Relaxed structures: TaNbP2

Shear strain was applied to TaNbP2 between [010] and [001]. The strain is the decrease of the right angle between them, in hundredths of a radian. Indices refer to the conventional cell of the ordered crystal (Imm2). On the tetragonal axes of the simpler crystal in which Nb and Ta aren't told apart, [001] is of the type <001> and [010] is of the type <100>. Only the atoms relaxed in the strained cells.

TaNbP2 (Imm2), relaxed in PBE (VASP):
{"group": "Imm2", "cell": {"a": 3.338, "b": 3.342, "c": 34.266}, "sites": [["Nb", "2a", 0, 0, 0.8332], ["Nb", "2b", 0, 0.5, 0.4167], ["Nb", "2b", 0, 0.5, 0.7499], ["P", "2a", 0, 0, 0.3058], ["P", "2a", 0, 0, 0.6393], ["P", "2a", 0, 0, 0.9725], ["P", "2b", 0, 0.5, 0.2225], ["P", "2b", 0, 0.5, 0.556], ["P", "2b", 0, 0.5, 0.8891], ["Ta", "2a", 0, 0, 0.1669], ["Ta", "2a", 0, 0, 0.5003], ["Ta", "2b", 0, 0.5, 0.0837]]}

TaNbP2 (Imm2), relaxed in LAK (VASP):
{"group": "Imm2", "cell": {"a": 3.351, "b": 3.355, "c": 34.629}, "sites": [["Nb", "2a", 0, 0, 0.417], ["Nb", "2a", 0, 0, 0.7497], ["Nb", "2b", 0, 0.5, 0.8332], ["P", "2a", 0, 0, 0.2221], ["P", "2a", 0, 0, 0.5561], ["P", "2a", 0, 0, 0.889], ["P", "2b", 0, 0.5, 0.3055], ["P", "2b", 0, 0.5, 0.6392], ["P", "2b", 0, 0.5, 0.9728], ["Ta", "2a", 0, 0, 0.0839], ["Ta", "2b", 0, 0.5, 0.1668], ["Ta", "2b", 0, 0.5, 0.5007]]}

TaNbP2 (Imm2), +1.5% shear strain between [010] and [001], relaxed in PBE (VASP):
{"group": "Cm", "cell": {"a": 34.379, "b": 3.339, "c": 3.342, "beta": 94.72}, "sites": [["Nb", "2a", 0.0833, 0.5, 0.0883], ["Nb", "2a", 0.1668, 0, 0.1653], ["Nb", "2a", 0.2501, 0, 0.7553], ["P", "2a", 0.0275, 0, 0.0226], ["P", "2a", 0.1109, 0, 0.612], ["P", "2a", 0.1942, 0.5, 0.69], ["P", "2a", 0.2775, 0.5, 0.2789], ["P", "2a", 0.3607, 0, 0.3566], ["P", "2a", 0.444, 0, 0.9449], ["Ta", "2a", 0.3332, 0.5, 0.8315], ["Ta", "2a", 0.4163, 0.5, 0.4212], ["Ta", "2a", 0.4997, 0, 0.4974]]}

TaNbP2 (Imm2), +1.5% shear strain between [010] and [001], relaxed in LAK (VASP):
{"group": "Cm", "cell": {"a": 34.744, "b": 3.35, "c": 3.355, "beta": 94.68}, "sites": [["Nb", "2a", 0.083, 0.5, 0.0869], ["Nb", "2a", 0.1668, 0, 0.165], ["Nb", "2a", 0.2503, 0, 0.7547], ["P", "2a", 0.0272, 0, 0.0235], ["P", "2a", 0.1109, 0, 0.6108], ["P", "2a", 0.1945, 0.5, 0.6901], ["P", "2a", 0.278, 0.5, 0.2784], ["P", "2a", 0.3608, 0, 0.3574], ["P", "2a", 0.4439, 0, 0.9457], ["Ta", "2a", 0.3332, 0.5, 0.8314], ["Ta", "2a", 0.4161, 0.5, 0.4222], ["Ta", "2a", 0.4993, 0, 0.498]]}

TaNbP2 (Imm2), +3% shear strain between [010] and [001], relaxed in PBE (VASP):
{"group": "Cm", "cell": {"a": 34.332, "b": 3.339, "c": 3.343, "beta": 93.87}, "sites": [["Nb", "2a", 0.0832, 0.5, 0.0923], ["Nb", "2a", 0.1667, 0, 0.1638], ["Nb", "2a", 0.2501, 0, 0.7601], ["P", "2a", 0.0275, 0, 0.018], ["P", "2a", 0.1109, 0, 0.6133], ["P", "2a", 0.1942, 0.5, 0.686], ["P", "2a", 0.2775, 0.5, 0.2809], ["P", "2a", 0.3607, 0, 0.353], ["P", "2a", 0.444, 0, 0.946], ["Ta", "2a", 0.3332, 0.5, 0.8302], ["Ta", "2a", 0.4163, 0.5, 0.4252], ["Ta", "2a", 0.4997, 0, 0.4952]]}

TaNbP2 (Imm2), +3% shear strain between [010] and [001], relaxed in LAK (VASP):
{"group": "Cm", "cell": {"a": 34.697, "b": 3.35, "c": 3.355, "beta": 93.83}, "sites": [["Nb", "2a", 0.0829, 0.5, 0.0909], ["Nb", "2a", 0.1667, 0, 0.1642], ["Nb", "2a", 0.2503, 0, 0.7603], ["P", "2a", 0.0272, 0, 0.0182], ["P", "2a", 0.1109, 0, 0.6118], ["P", "2a", 0.1945, 0.5, 0.6871], ["P", "2a", 0.278, 0.5, 0.281], ["P", "2a", 0.3609, 0, 0.3545], ["P", "2a", 0.4439, 0, 0.9455], ["Ta", "2a", 0.3333, 0.5, 0.8307], ["Ta", "2a", 0.4161, 0.5, 0.4252], ["Ta", "2a", 0.4993, 0, 0.4947]]}

TaNbP2 (Imm2), +4.5% shear strain between [010] and [001], relaxed in PBE (VASP):
{"group": "Cm", "cell": {"a": 34.287, "b": 3.339, "c": 3.343, "beta": 93.01}, "sites": [["Nb", "2a", 0.0832, 0.5, 0.096], ["Nb", "2a", 0.1667, 0, 0.1622], ["Nb", "2a", 0.2501, 0, 0.7644], ["P", "2a", 0.0275, 0, 0.0136], ["P", "2a", 0.1109, 0, 0.6146], ["P", "2a", 0.1943, 0.5, 0.682], ["P", "2a", 0.2775, 0.5, 0.283], ["P", "2a", 0.3608, 0, 0.3496], ["P", "2a", 0.444, 0, 0.9473], ["Ta", "2a", 0.3332, 0.5, 0.829], ["Ta", "2a", 0.4163, 0.5, 0.429], ["Ta", "2a", 0.4997, 0, 0.4931]]}

TaNbP2 (Imm2), +4.5% shear strain between [010] and [001], relaxed in LAK (VASP):
{"group": "Cm", "cell": {"a": 34.652, "b": 3.35, "c": 3.356, "beta": 92.97}, "sites": [["Nb", "2a", 0.0829, 0.5, 0.0949], ["Nb", "2a", 0.1667, 0, 0.1634], ["Nb", "2a", 0.2503, 0, 0.7656], ["P", "2a", 0.0272, 0, 0.0131], ["P", "2a", 0.1109, 0, 0.6133], ["P", "2a", 0.1946, 0.5, 0.6842], ["P", "2a", 0.278, 0.5, 0.2837], ["P", "2a", 0.3609, 0, 0.3514], ["P", "2a", 0.4439, 0, 0.9456], ["Ta", "2a", 0.3333, 0.5, 0.8297], ["Ta", "2a", 0.4161, 0.5, 0.4277], ["Ta", "2a", 0.4993, 0, 0.4915]]}
